Relaxed structures: LaPtSn

One point defect at a time was put into LaPtSn: Sn vacancy; La vacancy; Pt vacancy (next to 3 La and 6 Sn). The perfect cell has 27 atoms. Its lattice was held, and the atoms relaxed.

A neutral Sn vacancy in LaPtSn (P31m), 27-atom cell, relaxed in r2SCAN:
26
Lattice="3.8468 -6.6628 -4.2005 -7.6936 0 -4.2005 3.8468 6.6628 -4.2005" pbc="T T T"
Sn -0.913 -1.608 -10.503
Sn 1.849 -0.014 -10.503
La -3.091 0.05 -8.469
La 1.502 2.702 -8.469
La -2.222 3.849 -8.494
Pt -3.74 6.478 -8.458
La -2.278 -3.907 -8.363
La 1.616 -2.799 -8.387
Pt 0.104 -0.181 -8.352
La 4.523 0.019 -8.363
Sn -0.96 1.663 -6.356
Pt -0.02 -4.454 -6.267
Pt 3.867 -2.21 -6.267
Pt -3.798 -2.036 -6.325
Pt -3.863 2.251 -6.311
Pt 3.662 2.271 -6.325
Pt -0.018 4.471 -6.311
Sn 2.893 -5.012 -6.207
Sn -0.928 -1.669 -6.245
Sn 1.91 -0.031 -6.245
La -3.217 0.029 -4.19
Pt -0.036 0.062 -4.196
La 1.583 2.801 -4.19
La 1.615 -2.798 -4.103
Sn -1.003 -1.638 -2.162
Sn 1.92 0.05 -2.162

A neutral Sn vacancy in LaPtSn (P31m), 27-atom cell, relaxed in PBEsol:
26
Lattice="3.7991 -6.5802 -4.1676 -7.5982 0 -4.1676 3.7991 6.5802 -4.1676" pbc="T T T"
Sn -0.908 -1.599 -10.42
Sn 1.839 -0.013 -10.42
La -3.054 0.05 -8.398
La 1.484 2.67 -8.398
La -2.195 3.802 -8.43
Pt -3.713 6.431 -8.385
La -2.247 -3.858 -8.297
La 1.596 -2.764 -8.323
Pt 0.088 -0.153 -8.289
La 4.464 0.017 -8.297
Pt -3.751 -2.018 -6.274
Sn -0.951 1.647 -6.301
Pt -3.806 2.221 -6.267
Pt 3.623 2.239 -6.274
Pt -0.02 4.407 -6.267
Sn 2.852 -4.94 -6.168
Pt -0.015 -4.406 -6.216
Pt 3.823 -2.19 -6.216
Sn -0.917 -1.662 -6.196
Sn 1.898 -0.037 -6.196
La -3.18 0.027 -4.161
Pt -0.035 0.06 -4.164
La 1.567 2.767 -4.161
La 1.599 -2.769 -4.068
Sn -0.994 -1.622 -2.143
Sn 1.902 0.05 -2.143

A neutral La vacancy in LaPtSn (P31m), 27-atom cell, relaxed in r2SCAN:
26
Lattice="3.8468 -6.6628 -4.2005 -7.6936 0 -4.2005 3.8468 6.6628 -4.2005" pbc="T T T"
Sn -1.005 1.741 -10.551
Sn -0.949 -1.624 -10.507
Sn 1.881 0.01 -10.507
La -2.313 -3.856 -8.397
La 1.6 -2.771 -8.414
La -3.235 -0.076 -8.384
Pt -0.004 0.007 -8.405
La 4.495 0.075 -8.397
La 1.683 2.764 -8.384
La -2.247 3.892 -8.414
Pt -0.043 -4.509 -6.384
Pt 3.927 -2.217 -6.384
Sn -0.851 -1.688 -6.251
Sn 1.887 -0.107 -6.251
Sn -0.945 1.637 -6.329
Pt -3.849 2.218 -6.311
Pt 0.004 4.442 -6.311
Sn 2.828 -4.899 -6.224
Pt -3.735 -2.227 -6.211
Pt 3.796 2.121 -6.211
Pt 3.822 -6.62 -4.202
La -3.199 -0.004 -4.211
Pt -0.043 0.075 -4.193
La 1.604 2.768 -4.211
Sn -0.873 -1.648 -2.139
Sn 1.863 -0.068 -2.139

A neutral La vacancy in LaPtSn (P31m), 27-atom cell, relaxed in PBEsol:
26
Lattice="3.7991 -6.5802 -4.1676 -7.5982 0 -4.1676 3.7991 6.5802 -4.1676" pbc="T T T"
Sn -0.999 1.73 -10.48
Sn -0.938 -1.616 -10.428
Sn 1.868 0.004 -10.428
La -2.279 -3.805 -8.333
La 1.582 -2.739 -8.347
La -3.186 -0.074 -8.319
Pt -0.003 0.005 -8.34
La 4.434 0.071 -8.333
La 1.657 2.722 -8.319
La -2.217 3.839 -8.347
Pt -0.043 -4.445 -6.327
Pt 3.871 -2.185 -6.327
Sn -0.939 1.627 -6.279
Pt -3.803 2.19 -6.261
Pt 0.005 4.389 -6.261
Sn 2.79 -4.832 -6.168
Pt -3.699 -2.195 -6.167
Sn -0.849 -1.675 -6.197
Sn 1.875 -0.102 -6.197
Pt 3.75 2.106 -6.167
Pt 3.78 -6.548 -4.173
La -3.159 -0.002 -4.177
Pt -0.044 0.076 -4.155
La 1.581 2.734 -4.177
Sn -0.874 -1.643 -2.124
Sn 1.86 -0.065 -2.124

A neutral Pt vacancy (next to 3 La and 6 Sn) in LaPtSn (P31m), 27-atom cell, relaxed in r2SCAN:
{"group": "R3m", "cell": {"a": 13.326, "c": 12.601}, "sites": [["La", "9b", 0.0553, 0.5276, 0.3337], ["La", "9b", 0.0569, 0.5284, 0.9984], ["La", "9b", 0.0705, 0.5353, 0.6686], ["Pt", "3a", 0, 0, 0.3341], ["Pt", "3a", 0, 0, 0.6615], ["Pt", "18c", 0.0029, 0.3357, 0.1669], ["Sn", "9b", 0.1619, 0.0809, 0.8333], ["Sn", "9b", 0.166, 0.083, 0.4975], ["Sn", "9b", 0.169, 0.0845, 0.1696]]}

A neutral Pt vacancy (next to 3 La and 6 Sn) in LaPtSn (P31m), 27-atom cell, relaxed in PBEsol:
{"group": "R3m", "cell": {"a": 13.16, "c": 12.503}, "sites": [["La", "9b", 0.0558, 0.5279, 0.3341], ["La", "9b", 0.0567, 0.5283, 0.9984], ["La", "9b", 0.0676, 0.5338, 0.6681], ["Pt", "3a", 0, 0, 0.3338], ["Pt", "3a", 0, 0, 0.6629], ["Pt", "18c", 0.0022, 0.3354, 0.1667], ["Sn", "9b", 0.1627, 0.0813, 0.8349], ["Sn", "9b", 0.1666, 0.0833, 0.4979], ["Sn", "9b", 0.1676, 0.0838, 0.1676]]}
